Relaxed structures: MgLaNi2Si2

One point defect at a time was put into MgLaNi2Si2: Si vacancy; La vacancy; Mg-on-La antisite. The perfect cell has 24 atoms. Its lattice was held, and the atoms relaxed.

MgLaNi2Si2 (P-3m1), relaxed in r2SCAN:
{"group": "P-3m1", "cell": {"a": 4.096, "c": 7.001}, "sites": [["La", "1a", 0, 0, 0], ["Mg", "1b", 0, 0, 0.5], ["Ni", "2d", "1/3", "2/3", 0.362], ["Si", "2d", "1/3", "2/3", 0.7034]]}

A neutral Si vacancy in MgLaNi2Si2 (P-3m1), 24-atom cell, relaxed in r2SCAN:
23
Lattice="-4.0963 0 -7.0014 4.0963 0 -7.0014 -4.0963 -7.0949 0" pbc="T T T"
La -4.102 -7.085 -13.966
La -2.048 -3.566 -13.98
Ni -4.139 -4.747 -11.379
Ni -2.048 -1.146 -11.402
Mg -2.048 -3.551 -10.66
Mg 0.195 -0.108 -10.417
Ni -2.048 -5.663 -9.542
Ni -3.878 -2.486 -9.538
Ni -0.218 -2.486 -9.538
Si -2.048 -1.138 -9.057
Si -4.136 -4.751 -9.043
Si 0.04 -4.751 -9.043
La -4.091 -7.085 -6.965
La -2.048 -3.574 -6.991
Ni -2.048 -1.181 -4.976
Si -6.144 -5.916 -4.942
Si -2.048 -5.916 -4.892
Si -4.09 -2.359 -4.916
Si -0.007 -2.359 -4.916
Ni -4.054 -4.747 -4.378
Mg -2.048 -3.319 -3.407
Mg -0.195 -0.108 -3.416
Ni -2.048 -5.914 -2.608

A neutral Si vacancy in MgLaNi2Si2 (P-3m1), 24-atom cell, relaxed in PBEsol:
23
Lattice="-4.0782 0 -6.9063 4.0782 0 -6.9063 -4.0782 -7.0636 0" pbc="T T T"
La -2.039 -3.533 -13.798
Ni -4.118 -4.726 -11.258
Ni -2.039 -1.143 -11.267
Mg -2.039 -3.537 -10.494
Mg 0.203 -0.112 -10.277
Ni -2.039 -5.655 -9.369
Ni -3.872 -2.467 -9.369
Ni -0.206 -2.467 -9.369
Si -4.123 -4.732 -8.907
Si 0.045 -4.732 -8.907
Si -2.039 -1.13 -8.905
La -4.057 -7.06 -6.879
La -0.021 -7.06 -6.879
La -2.039 -3.562 -6.892
Si -6.117 -5.879 -4.899
Si -4.079 -2.353 -4.867
Si 0.001 -2.353 -4.867
Ni -2.039 -1.171 -4.946
Si -2.039 -5.891 -4.84
Ni -4.039 -4.726 -4.351
Mg -2.039 -3.294 -3.36
Mg -0.203 -0.112 -3.37
Ni -2.039 -5.891 -2.549

A neutral La vacancy in MgLaNi2Si2 (P-3m1), 24-atom cell, relaxed in r2SCAN:
{"group": "C2/m", "cell": {"a": 14.003, "b": 8.193, "c": 9.968, "beta": 134.62}, "sites": [["La", "2b", 0, 0.5, 0], ["La", "4f", 0.25, 0.25, 0.5], ["Mg", "4h", 0, 0.2517, 0.5], ["Mg", "4i", 0.244, 0, 0.0009], ["Ni", "4i", 0.015, 0.5, 0.6706], ["Ni", "4i", 0.0155, 0, 0.6643], ["Ni", "8j", 0.2328, 0.2462, 0.8337], ["Si", "4i", 0.1838, 0.5, 0.6684], ["Si", "4i", 0.1862, 0, 0.6672], ["Si", "8j", 0.0656, 0.2483, 0.8353]]}

A neutral La vacancy in MgLaNi2Si2 (P-3m1), 24-atom cell, relaxed in PBEsol:
{"group": "C2/m", "cell": {"a": 13.813, "b": 8.156, "c": 9.879, "beta": 134.35}, "sites": [["La", "2b", 0, 0.5, 0], ["La", "4f", 0.25, 0.25, 0.5], ["Mg", "4h", 0, 0.2518, 0.5], ["Mg", "4i", 0.2451, 0, 0.0009], ["Ni", "4i", 0.0125, 0.5, 0.6706], ["Ni", "4i", 0.0128, 0, 0.6647], ["Ni", "8j", 0.2349, 0.2466, 0.8336], ["Si", "4i", 0.1857, 0.5, 0.6691], ["Si", "4i", 0.1872, 0, 0.667], ["Si", "8j", 0.0641, 0.2475, 0.8357]]}

A neutral Mg-on-La antisite in MgLaNi2Si2 (P-3m1), 24-atom cell, relaxed in r2SCAN:
{"group": "C2/m", "cell": {"a": 14.003, "b": 8.193, "c": 9.968, "beta": 134.62}, "sites": [["La", "2b", 0, 0.5, 0], ["La", "4f", 0.25, 0.25, 0.5], ["Mg", "2a", 0, 0, 0], ["Mg", "4h", 0, 0.2467, 0.5], ["Mg", "4i", 0.2474, 0, 0.9984], ["Ni", "4i", 0.0052, 0, 0.6708], ["Ni", "4i", 0.0142, 0.5, 0.6688], ["Ni", "8j", 0.2379, 0.2498, 0.8353], ["Si", "4i", 0.1834, 0, 0.6665], ["Si", "4i", 0.1849, 0.5, 0.6686], ["Si", "8j", 0.0654, 0.2487, 0.835]]}

A neutral Mg-on-La antisite in MgLaNi2Si2 (P-3m1), 24-atom cell, relaxed in PBEsol:
{"group": "C2/m", "cell": {"a": 13.813, "b": 8.156, "c": 9.879, "beta": 134.35}, "sites": [["La", "2b", 0, 0.5, 0], ["La", "4f", 0.25, 0.25, 0.5], ["Mg", "2a", 0, 0, 0], ["Mg", "4h", 0, 0.2459, 0.5], ["Mg", "4i", 0.2469, 0, 0.9977], ["Ni", "4i", 0.0012, 0, 0.6706], ["Ni", "4i", 0.0124, 0.5, 0.6687], ["Ni", "8j", 0.2409, 0.2501, 0.8353], ["Si", "4i", 0.1848, 0, 0.6666], ["Si", "4i", 0.1858, 0.5, 0.6678], ["Si", "8j", 0.0642, 0.2493, 0.8344]]}
